Relaxed structures: HfTa3C2As2

Films of HfTa3C2As2 with (11-20) faces were cut to different thicknesses. Each has the bulk's composition, and bare surfaces. The in-plane lattice was held at the bulk's, and all atoms relaxed.

HfTa3C2As2 (P3m1), relaxed in r2SCAN:
{"group": "P3m1", "cell": {"a": 3.348, "c": 11.961}, "sites": [["As", "1a", 0, 0, 0.6524], ["As", "1b", "1/3", "2/3", 0.162], ["C", "1c", "2/3", "1/3", 0.4062], ["C", "1c", "2/3", "1/3", 0.8986], ["Hf", "1a", 0, 0, 0.0001], ["Ta", "1a", 0, 0, 0.3125], ["Ta", "1b", "1/3", "2/3", 0.4989], ["Ta", "1b", "1/3", "2/3", 0.8045]]}

HfTa3C2As2 (P3m1), relaxed in PBEsol:
{"group": "P3m1", "cell": {"a": 3.313, "c": 11.983}, "sites": [["As", "1a", 0, 0, 0.6524], ["As", "1b", "1/3", "2/3", 0.1617], ["C", "1c", "2/3", "1/3", 0.4061], ["C", "1c", "2/3", "1/3", 0.8986], ["Hf", "1a", 0, 0, 0.0001], ["Ta", "1a", 0, 0, 0.3124], ["Ta", "1b", "1/3", "2/3", 0.4993], ["Ta", "1b", "1/3", "2/3", 0.8049]]}

The (11-20) surface of HfTa3C2As2 (P3m1), 5.0 Å film, relaxed in r2SCAN:
24
Lattice="11.9602 0 0 0 5.7991 0 0 0 16.311" pbc="T T F"
As 10.005 1.216 6.108
As 4.15 2.7 6.139
Hf 0.11 2.973 6.498
C 7.111 4.828 6.634
C 1.209 4.866 6.637
Ta 2.288 0.855 6.708
Ta 6.045 0.878 6.707
Ta 8.17 2.992 6.666
Ta 8.388 0.028 8.156
Hf 11.777 0.081 8.156
C 7.156 1.923 8.156
C 1.131 1.977 8.156
Ta 5.807 3.747 8.156
Ta 2.416 3.814 8.156
As 10.08 3.82 8.156
As 4.17 5.784 8.156
Ta 2.288 0.855 9.603
Ta 6.045 0.878 9.604
Ta 8.17 2.992 9.646
C 7.111 4.828 9.677
C 1.209 4.866 9.674
Hf 0.11 2.973 9.813
As 10.005 1.216 10.203
As 4.15 2.7 10.172

The (11-20) surface of HfTa3C2As2 (P3m1), 5.0 Å film, relaxed in PBEsol:
24
Lattice="11.9829 0 0 0 5.7378 0 0 0 16.311" pbc="T T F"
As 10.028 1.187 6.172
As 4.156 2.687 6.193
Hf 0.111 2.936 6.516
C 1.212 4.814 6.639
C 7.123 4.779 6.637
Ta 2.287 0.855 6.707
Ta 6.052 0.865 6.711
Ta 8.187 2.958 6.683
As 4.169 0.002 8.156
Ta 8.41 0.03 8.156
Hf 11.809 0.077 8.156
C 1.147 1.948 8.156
C 7.153 1.9 8.156
Ta 5.822 3.723 8.156
Ta 2.416 3.771 8.156
As 10.107 3.762 8.156
Ta 2.287 0.855 9.604
Ta 6.052 0.865 9.6
Ta 8.187 2.958 9.628
C 1.212 4.814 9.672
C 7.123 4.779 9.674
Hf 0.111 2.936 9.795
As 10.028 1.187 10.139
As 4.156 2.687 10.119

The (11-20) surface of HfTa3C2As2 (P3m1), 6.6 Å film, relaxed in r2SCAN:
32
Lattice="11.9602 0 0 0 5.7991 0 0 0 17.9666" pbc="T T F"
As 9.994 1.224 6.122
As 4.148 2.645 6.093
Hf 0.122 2.954 6.491
C 7.111 4.837 6.582
C 1.244 4.885 6.619
Ta 2.318 0.89 6.712
Ta 6.051 0.876 6.716
Ta 8.127 2.958 6.682
Hf 11.85 0.054 8.095
As 10.07 3.852 8.057
C 7.117 1.909 8.241
C 1.151 1.968 8.179
Ta 5.927 3.841 8.156
Ta 2.351 3.861 8.168
As 4.153 5.776 8.174
Ta 8.319 5.796 8.172
C 7.117 4.809 9.726
Ta 5.927 0.941 9.81
Ta 2.351 0.962 9.798
As 4.153 2.877 9.793
Ta 8.319 2.896 9.794
C 1.151 4.867 9.787
As 10.07 0.952 9.91
Hf 11.85 2.954 9.872
Ta 8.127 0.059 11.285
C 1.244 1.985 11.348
Ta 2.318 3.79 11.255
Ta 6.051 3.776 11.25
C 7.111 1.937 11.385
Hf 0.122 0.054 11.475
As 9.994 4.123 11.845
As 4.148 5.544 11.874

The (11-20) surface of HfTa3C2As2 (P3m1), 6.6 Å film, relaxed in PBEsol:
32
Lattice="11.9829 0 0 0 5.7378 0 0 0 17.9666" pbc="T T F"
As 10.018 1.187 6.21
As 4.154 2.656 6.203
Hf 0.106 2.93 6.523
C 1.239 4.829 6.623
C 7.125 4.789 6.598
Ta 2.324 0.88 6.747
Ta 6.051 0.874 6.747
Ta 8.155 2.93 6.706
Hf 11.88 0.052 8.106
As 10.095 3.805 8.068
C 1.158 1.943 8.185
C 7.133 1.89 8.246
Ta 2.353 3.808 8.161
Ta 5.938 3.795 8.155
As 4.159 5.71 8.18
Ta 8.337 5.737 8.173
C 7.133 4.759 9.721
Ta 2.353 0.939 9.806
Ta 5.938 0.926 9.811
As 4.159 2.841 9.786
Ta 8.337 2.868 9.794
C 1.158 4.812 9.782
As 10.095 0.937 9.898
Hf 11.88 2.921 9.861
Ta 2.324 3.749 11.22
Ta 6.051 3.743 11.22
Ta 8.155 0.061 11.26
C 1.239 1.96 11.343
Hf 0.106 0.061 11.443
C 7.125 1.92 11.369
As 10.018 4.056 11.756
As 4.154 5.525 11.764

The (11-20) surface of HfTa3C2As2 (P3m1), 8.3 Å film, relaxed in r2SCAN:
40
Lattice="11.9602 0 0 0 5.7991 0 0 0 19.6221" pbc="T T F"
As 9.99 1.21 6.099
As 4.157 2.692 6.115
Hf 0.112 2.948 6.471
C 7.092 4.84 6.575
C 1.255 4.874 6.636
Ta 2.33 0.918 6.722
Ta 6.025 0.88 6.712
Ta 8.119 2.971 6.656
Hf 11.835 0.044 8.051
Ta 2.382 3.845 8.103
As 10.052 3.84 8.053
C 1.165 1.947 8.152
C 7.132 1.917 8.208
Ta 5.946 3.841 8.205
As 4.166 5.773 8.165
Ta 8.289 5.787 8.165
Ta 2.294 0.946 9.811
Ta 6.001 1.006 9.811
As 10.059 0.987 9.811
As 4.131 2.86 9.811
Ta 8.276 2.87 9.811
Hf 11.957 2.925 9.811
C 1.169 4.841 9.811
C 7.133 4.828 9.811
C 7.132 1.917 11.415
Ta 5.946 3.841 11.417
C 1.165 1.947 11.47
Ta 2.382 3.845 11.519
As 4.166 5.773 11.457
Ta 8.289 5.787 11.457
Hf 11.835 0.044 11.571
As 10.052 3.84 11.57
Ta 2.33 0.918 12.9
Ta 6.025 0.88 12.91
Ta 8.119 2.971 12.967
C 7.092 4.84 13.047
C 1.255 4.874 12.986
Hf 0.112 2.948 13.151
As 9.99 1.21 13.523
As 4.157 2.692 13.507

The (11-20) surface of HfTa3C2As2 (P3m1), 8.3 Å film, relaxed in PBEsol:
40
Lattice="11.9829 0 0 0 5.7378 0 0 0 19.6221" pbc="T T F"
As 10.012 1.18 6.188
As 4.165 2.687 6.201
Hf 0.108 2.923 6.51
C 1.257 4.818 6.647
C 7.099 4.79 6.603
Ta 6.029 0.881 6.739
Ta 8.143 2.937 6.678
Ta 2.341 0.893 6.753
Hf 11.871 0.039 8.086
Ta 2.375 3.803 8.147
As 10.075 3.792 8.068
C 1.168 1.929 8.163
C 7.147 1.903 8.219
Ta 5.95 3.798 8.211
As 4.172 5.715 8.191
Ta 8.312 5.73 8.171
Ta 2.288 0.946 9.811
Ta 6.027 0.985 9.811
As 10.079 0.972 9.811
As 4.14 2.825 9.811
Ta 8.289 2.852 9.811
Hf 11.97 2.889 9.811
C 1.165 4.789 9.811
C 7.145 4.775 9.811
C 7.147 1.903 11.403
Ta 5.95 3.798 11.411
As 4.172 5.715 11.432
Hf 11.871 0.039 11.536
C 1.168 1.929 11.459
Ta 2.375 3.803 11.475
Ta 8.312 5.73 11.452
As 10.075 3.792 11.554
Ta 2.341 0.893 12.87
Ta 6.029 0.881 12.883
Ta 8.143 2.937 12.944
C 1.257 4.818 12.976
C 7.099 4.79 13.019
Hf 0.108 2.923 13.112
As 10.012 1.18 13.434
As 4.165 2.687 13.422
